Relaxed structures: Ti3C2Si

Biaxial strain was applied to Ti3C2Si in the (11-20) plane. Positive strain is tensile. The atoms and the rest of the lattice relaxed, so that the only stress is the imposed one.

Ti3C2Si (P63/mmc), relaxed in PBE (VASP):
{"group": "P6_3/mmc", "cell": {"a": 3.073, "c": 17.728}, "sites": [["C", "4f", "1/3", "2/3", 0.0723], ["Si", "2b", 0, 0, 0.25], ["Ti", "2a", 0, 0, 0], ["Ti", "4f", "1/3", "2/3", 0.6349]]}

Ti3C2Si (P63/mmc), -0.75% biaxial strain in the (11-20) plane, relaxed in PBE (VASP):
{"group": "Cmcm", "cell": {"a": 3.086, "b": 5.283, "c": 17.595}, "sites": [["C", "8f", 0, 0.3334, 0.5725], ["Si", "4c", 0, 0.0019, 0.75], ["Ti", "4a", 0, 0, 0], ["Ti", "8f", 0, 0.3328, 0.1353]]}

Ti3C2Si (P63/mmc), +0.75% biaxial strain in the (11-20) plane, relaxed in PBE (VASP):
{"group": "Cmcm", "cell": {"a": 3.062, "b": 5.363, "c": 17.861}, "sites": [["C", "8f", 0, 0.3333, 0.0722], ["Si", "4c", 0, 0.0015, 0.75], ["Ti", "4a", 0, 0, 0], ["Ti", "8f", 0, 0.3337, 0.6344]]}

Ti3C2Si (P63/mmc), +1.5% biaxial strain in the (11-20) plane, relaxed in PBE (VASP):
{"group": "Cmcm", "cell": {"a": 3.051, "b": 5.403, "c": 17.994}, "sites": [["C", "8f", 0, 0.3334, 0.072], ["Si", "4c", 0, 0.0027, 0.75], ["Ti", "4a", 0, 0, 0], ["Ti", "8f", 0, 0.3339, 0.634]]}

Ti3C2Si (P63/mmc), +1.5% biaxial strain in the (11-20) plane, other dimensions held, relaxed in PBE (VASP):
{"group": "Cmcm", "cell": {"a": 3.073, "b": 5.403, "c": 17.994}, "sites": [["C", "8f", 0, 0.3334, 0.072], ["Si", "4c", 0, 0.0017, 0.75], ["Ti", "4a", 0, 0, 0], ["Ti", "8f", 0, 0.3337, 0.6338]]}
